Relaxed structures: KCr3S5

In KCr3S5, one Cr atom in 12 (site 1 of 4) was replaced by Mn or Cd. All runs used one cell of 36 atoms, in which the atoms and the lattice relaxed.

KCr3S5 (C2/m), spin-polarized, not the ground state, relaxed in r2SCAN:
{"group": "C2/m", "cell": {"a": 19.393, "b": 3.523, "c": 12.202, "beta": 123.39}, "sites": [["Cr", "2a", 0, 0, 0], ["Cr", "2c", 0, 0, 0.5], ["Cr", "4i", 0.0215, 0.5, 0.2751], ["Cr", "4i", 0.1641, 0.5, 0.889], ["K", "4i", 0.2467, 0, 0.3257], ["S", "4i", 0.0723, 0.5, 0.6523], ["S", "4i", 0.0726, 0, 0.8891], ["S", "4i", 0.0834, 0.5, 0.1534], ["S", "4i", 0.097, 0, 0.4263], ["S", "4i", 0.2431, 0, 0.8823]]}

Mn substituting for Cr (site 1 of 4) in KCr3S5 (C2/m), 1 in 12, spin-polarized, not the ground state, relaxed in r2SCAN:
{"group": "P-1", "cell": {"a": 7.035, "b": 9.975, "c": 10.745, "alpha": 103.93, "beta": 99.42, "gamma": 100.15}, "sites": [["Cr", "1d", 0.5, 0, 0], ["Cr", "2i", 0.1102, 0.5573, 0.8873], ["Cr", "2i", 0.1219, 0.7643, 0.7258], ["Cr", "2i", 0.25, 0.5001, 0.4999], ["Cr", "2i", 0.3769, 0.2358, 0.2742], ["Cr", "2i", 0.3879, 0.443, 0.1126], ["K", "2i", 0.0382, 0.8291, 0.3245], ["K", "2i", 0.4615, 0.171, 0.6758], ["Mn", "1a", 0, 0, 0], ["S", "2i", 0.0406, 0.5081, 0.6521], ["S", "2i", 0.094, 0.2645, 0.1114], ["S", "2i", 0.1657, 0.236, 0.4265], ["S", "2i", 0.1804, 0.6051, 0.1173], ["S", "2i", 0.2115, 0.0087, 0.8452], ["S", "2i", 0.2846, 0.9914, 0.1548], ["S", "2i", 0.3195, 0.3956, 0.8829], ["S", "2i", 0.3348, 0.7651, 0.5742], ["S", "2i", 0.4083, 0.7435, 0.89], ["S", "2i", 0.4605, 0.4919, 0.3479]]}

Mn substituting for Cr (site 1 of 4) in KCr3S5 (C2/m), 1 in 12, spin-polarized, not the ground state, relaxed in PBEsol (doubtful: it relaxed to a cell whose proportions differ from the given one's by over 8%):
{"group": "P-1", "cell": {"a": 6.941, "b": 9.718, "c": 10.598, "alpha": 103.67, "beta": 99.43, "gamma": 100.3}, "sites": [["Cr", "1d", 0.5, 0, 0], ["Cr", "2i", 0.111, 0.5574, 0.8865], ["Cr", "2i", 0.1225, 0.7653, 0.726], ["Cr", "2i", 0.2501, 0.5002, 0.5002], ["Cr", "2i", 0.3765, 0.2348, 0.274], ["Cr", "2i", 0.3889, 0.4427, 0.1135], ["K", "2i", 0.0395, 0.8309, 0.3268], ["K", "2i", 0.4605, 0.1687, 0.674], ["Mn", "1a", 0, 0, 0], ["S", "2i", 0.0398, 0.5063, 0.6524], ["S", "2i", 0.0928, 0.2615, 0.1103], ["S", "2i", 0.165, 0.2347, 0.4254], ["S", "2i", 0.1807, 0.6059, 0.1167], ["S", "2i", 0.2122, 0.0112, 0.8471], ["S", "2i", 0.283, 0.9888, 0.1528], ["S", "2i", 0.3194, 0.3939, 0.8836], ["S", "2i", 0.3356, 0.7661, 0.5753], ["S", "2i", 0.4083, 0.7433, 0.89], ["S", "2i", 0.4605, 0.4937, 0.3477]]}

Cd substituting for Cr (site 1 of 4) in KCr3S5 (C2/m), 1 in 12, spin-polarized, not the ground state, relaxed in r2SCAN:
{"group": "P-1", "cell": {"a": 7.06, "b": 10.05, "c": 10.762, "alpha": 103.42, "beta": 99.44, "gamma": 100.11}, "sites": [["Cd", "1a", 0, 0, 0], ["Cr", "1d", 0.5, 0, 0], ["Cr", "2i", 0.1095, 0.5569, 0.8868], ["Cr", "2i", 0.1243, 0.7628, 0.7227], ["Cr", "2i", 0.2491, 0.4981, 0.4994], ["Cr", "2i", 0.3814, 0.2368, 0.2774], ["Cr", "2i", 0.3876, 0.4435, 0.1129], ["K", "2i", 0.0372, 0.8295, 0.3214], ["K", "2i", 0.4626, 0.1836, 0.6696], ["S", "2i", 0.0409, 0.5078, 0.652], ["S", "2i", 0.097, 0.27, 0.1171], ["S", "2i", 0.1654, 0.237, 0.4271], ["S", "2i", 0.1795, 0.6046, 0.116], ["S", "2i", 0.2284, 0.0036, 0.829], ["S", "2i", 0.3121, 0.9961, 0.1711], ["S", "2i", 0.3198, 0.3973, 0.8841], ["S", "2i", 0.3308, 0.7567, 0.5694], ["S", "2i", 0.4083, 0.7428, 0.8898], ["S", "2i", 0.4608, 0.4911, 0.348]]}

Cd substituting for Cr (site 1 of 4) in KCr3S5 (C2/m), 1 in 12, spin-polarized, not the ground state, relaxed in PBEsol (doubtful: it relaxed to a cell whose proportions differ from the given one's by over 8%):
{"group": "P-1", "cell": {"a": 6.996, "b": 9.829, "c": 10.589, "alpha": 102.98, "beta": 99.51, "gamma": 100.26}, "sites": [["Cd", "1a", 0, 0, 0], ["Cr", "1d", 0.5, 0, 0], ["Cr", "2i", 0.1096, 0.5573, 0.8857], ["Cr", "2i", 0.1237, 0.7612, 0.7216], ["Cr", "2i", 0.249, 0.4978, 0.4995], ["Cr", "2i", 0.3821, 0.238, 0.2787], ["Cr", "2i", 0.3881, 0.4431, 0.1143], ["K", "2i", 0.0372, 0.8329, 0.3181], ["K", "2i", 0.4622, 0.1809, 0.6706], ["S", "2i", 0.0398, 0.504, 0.6514], ["S", "2i", 0.0978, 0.272, 0.1183], ["S", "2i", 0.1649, 0.237, 0.4259], ["S", "2i", 0.1796, 0.6047, 0.115], ["S", "2i", 0.2291, 0.0024, 0.8303], ["S", "2i", 0.3126, 0.997, 0.1697], ["S", "2i", 0.3202, 0.3973, 0.8849], ["S", "2i", 0.331, 0.7568, 0.5706], ["S", "2i", 0.4082, 0.7418, 0.8897], ["S", "2i", 0.4616, 0.494, 0.3487]]}
